Relaxed structures: HfPo

Films of HfPo with (11-20) faces were cut to different thicknesses. Each has the bulk's composition, and bare surfaces. The in-plane lattice was held at the bulk's, and all atoms relaxed.

HfPo (P63/mmc), relaxed in r2SCAN (our DFT code):
{"group": "P6_3/mmc", "cell": {"a": 3.759, "c": 8.295}, "sites": [["Hf", "2a", 0, 0, 0], ["Po", "2c", "1/3", "2/3", 0.25]]}

HfPo (P63/mmc), relaxed in PBEsol (our DFT code):
{"group": "P6_3/mmc", "cell": {"a": 3.701, "c": 8.297}, "sites": [["Hf", "2a", 0, 0, 0], ["Po", "2c", "1/3", "2/3", 0.25]]}

HfPo (P63/mmc), relaxed in WC (SIESTA):
{"group": "P6_3/mmc", "cell": {"a": 3.733, "c": 8.302}, "sites": [["Hf", "2a", 0, 0, 0], ["Po", "2c", "1/3", "2/3", 0.25]]}

The (11-20) surface of HfPo (P63/mmc), 3.7 Å film, relaxed in r2SCAN (our DFT code):
8
Lattice="8.2954 0 0 0 6.5111 0 0 0 14.8512" pbc="T T F"
Po 6.222 1.628 5.908
Po 2.074 4.883 5.908
Hf 0 0 7.426
Hf 4.148 0 7.426
Hf 0 3.256 7.426
Hf 4.148 3.256 7.426
Po 2.074 1.628 8.943
Po 6.222 4.883 8.943

The (11-20) surface of HfPo (P63/mmc), 3.7 Å film, relaxed in PBEsol (our DFT code):
8
Lattice="8.296 0 0 0 6.4118 0 0 0 14.8512" pbc="T T F"
Po 6.222 1.603 5.94
Po 2.074 4.809 5.94
Hf 0 0 7.426
Hf 4.148 0 7.426
Hf 0 3.206 7.426
Hf 4.148 3.206 7.426
Po 2.074 1.603 8.911
Po 6.222 4.809 8.911

The (11-20) surface of HfPo (P63/mmc), 3.7 Å film, relaxed in WC (SIESTA):
8
Lattice="8.3018 0 0 0 6.4658 0 0 0 14.8512" pbc="T T F"
Po 6.226 1.616 5.92
Po 2.075 4.849 5.92
Hf 0 0 7.426
Hf 4.151 0 7.426
Hf 0 3.233 7.426
Hf 4.151 3.233 7.426
Po 2.075 1.616 8.931
Po 6.226 4.849 8.931

The (11-20) surface of HfPo (P63/mmc), 5.6 Å film, relaxed in r2SCAN (our DFT code):
12
Lattice="8.2954 0 0 0 6.5111 0 0 0 16.7024" pbc="T T F"
Po 6.222 1.154 6.139
Po 2.074 5.357 6.139
Hf 0 3.256 6.909
Hf 4.148 3.256 6.909
Hf 0 0 8.351
Hf 4.148 0 8.351
Po 2.074 1.963 8.351
Po 6.222 4.548 8.351
Hf 0 3.256 9.794
Hf 4.148 3.256 9.794
Po 6.222 1.154 10.563
Po 2.074 5.357 10.563

The (11-20) surface of HfPo (P63/mmc), 5.6 Å film, relaxed in PBEsol (our DFT code):
12
Lattice="8.296 0 0 0 6.4118 0 0 0 16.7024" pbc="T T F"
Po 6.222 1.107 6.198
Po 2.074 5.305 6.198
Hf 0 3.206 6.912
Hf 4.148 3.206 6.912
Hf 0 0 8.351
Hf 4.148 0 8.351
Po 2.074 1.95 8.351
Po 6.222 4.462 8.351
Hf 0 3.206 9.791
Hf 4.148 3.206 9.791
Po 6.222 1.107 10.505
Po 2.074 5.305 10.505

The (11-20) surface of HfPo (P63/mmc), 5.6 Å film, relaxed in WC (SIESTA):
12
Lattice="8.3018 0 0 0 6.4658 0 0 0 16.7024" pbc="T T F"
Po 6.226 1.121 6.163
Po 2.075 5.345 6.163
Hf 0 3.233 6.917
Hf 4.151 3.233 6.917
Hf 0 0 8.351
Hf 4.151 0 8.351
Po 2.075 1.957 8.351
Po 6.226 4.509 8.351
Hf 0 3.233 9.786
Hf 4.151 3.233 9.786
Po 6.226 1.121 10.539
Po 2.075 5.345 10.539

The (11-20) surface of HfPo (P63/mmc), 7.4 Å film, relaxed in r2SCAN (our DFT code):
16
Lattice="8.2954 0 0 0 6.5111 0 0 0 18.5535" pbc="T T F"
Po 6.222 1.256 6.128
Po 2.074 5.255 6.128
Hf 0 3.256 7.049
Hf 4.148 3.256 7.049
Hf 0 0 8.368
Hf 4.148 0 8.368
Po 2.074 2.004 8.435
Po 6.222 4.507 8.435
Po 6.222 1.251 10.119
Po 2.074 5.26 10.119
Hf 0 3.256 10.186
Hf 4.148 3.256 10.186
Hf 0 0 11.504
Hf 4.148 0 11.504
Po 2.074 2 12.425
Po 6.222 4.511 12.425

The (11-20) surface of HfPo (P63/mmc), 7.4 Å film, relaxed in PBEsol (our DFT code):
16
Lattice="8.296 0 0 0 6.4118 0 0 0 18.5535" pbc="T T F"
Po 6.222 1.196 6.199
Po 2.074 5.216 6.199
Hf 0 3.206 7.048
Hf 4.148 3.206 7.048
Hf 0 0 8.344
Hf 4.148 0 8.344
Po 2.074 1.998 8.458
Po 6.222 4.414 8.458
Po 6.222 1.208 10.096
Po 2.074 5.204 10.096
Hf 0 3.206 10.209
Hf 4.148 3.206 10.209
Hf 0 0 11.505
Hf 4.148 0 11.505
Po 2.074 2.01 12.355
Po 6.222 4.402 12.355

The (11-20) surface of HfPo (P63/mmc), 7.4 Å film, relaxed in WC (SIESTA):
16
Lattice="8.3018 0 0 0 6.4658 0 0 0 18.5535" pbc="T T F"
Po 6.226 1.215 6.154
Po 2.075 5.251 6.154
Hf 0 3.233 7.049
Hf 4.151 3.233 7.049
Hf 0 0 8.337
Hf 4.151 0 8.337
Po 2.075 2.004 8.45
Po 6.226 4.462 8.45
Po 6.226 1.229 10.103
Po 2.075 5.237 10.103
Hf 0 3.233 10.217
Hf 4.151 3.233 10.217
Hf 0 0 11.504
Hf 4.151 0 11.504
Po 2.075 2.018 12.4
Po 6.226 4.448 12.4

The (11-20) surface of HfPo (P63/mmc), 9.3 Å film, relaxed in r2SCAN (our DFT code):
20
Lattice="8.2954 0 0 0 6.5111 0 0 0 20.4047" pbc="T T F"
Po 6.222 1.215 6.133
Po 2.074 5.296 6.133
Hf 0 3.256 7.006
Hf 4.148 3.256 7.006
Hf 0 0 8.346
Hf 4.148 0 8.346
Po 2.074 2.023 8.387
Po 6.222 4.488 8.387
Po 6.222 1.124 10.202
Hf 0 3.256 10.202
Hf 4.148 3.256 10.202
Po 2.074 5.387 10.202
Po 2.074 2.023 12.018
Po 6.222 4.488 12.018
Hf 0 0 12.059
Hf 4.148 0 12.059
Hf 0 3.256 13.398
Hf 4.148 3.256 13.398
Po 6.222 1.215 14.272
Po 2.074 5.296 14.272

The (11-20) surface of HfPo (P63/mmc), 9.3 Å film, relaxed in PBEsol (our DFT code):
20
Lattice="8.296 0 0 0 6.4118 0 0 0 20.4047" pbc="T T F"
Po 6.222 1.157 6.218
Po 2.074 5.255 6.218
Hf 0 3.206 7.016
Hf 4.148 3.206 7.016
Hf 0 0 8.366
Hf 4.148 0 8.366
Po 2.074 2.012 8.412
Po 6.222 4.4 8.412
Po 6.222 1.103 10.202
Hf 0 3.206 10.202
Hf 4.148 3.206 10.202
Po 2.074 5.309 10.202
Hf 0 0 12.039
Hf 4.148 0 12.039
Po 2.074 2.012 11.993
Po 6.222 4.4 11.993
Hf 0 3.206 13.389
Hf 4.148 3.206 13.389
Po 6.222 1.157 14.186
Po 2.074 5.255 14.186

The (11-20) surface of HfPo (P63/mmc), 9.3 Å film, relaxed in WC (SIESTA):
20
Lattice="8.3018 0 0 0 6.4658 0 0 0 20.4047" pbc="T T F"
Po 6.226 1.175 6.167
Po 2.075 5.291 6.167
Hf 0 3.233 7.008
Hf 4.151 3.233 7.008
Hf 0 0 8.352
Hf 4.151 0 8.352
Po 2.075 2.019 8.394
Po 6.226 4.447 8.394
Po 6.226 1.117 10.202
Hf 0 3.233 10.202
Hf 4.151 3.233 10.202
Po 2.075 5.349 10.202
Po 2.075 2.019 12.01
Po 6.226 4.447 12.01
Hf 0 0 12.053
Hf 4.151 0 12.053
Hf 0 3.233 13.397
Hf 4.151 3.233 13.397
Po 6.226 1.175 14.238
Po 2.075 5.291 14.238
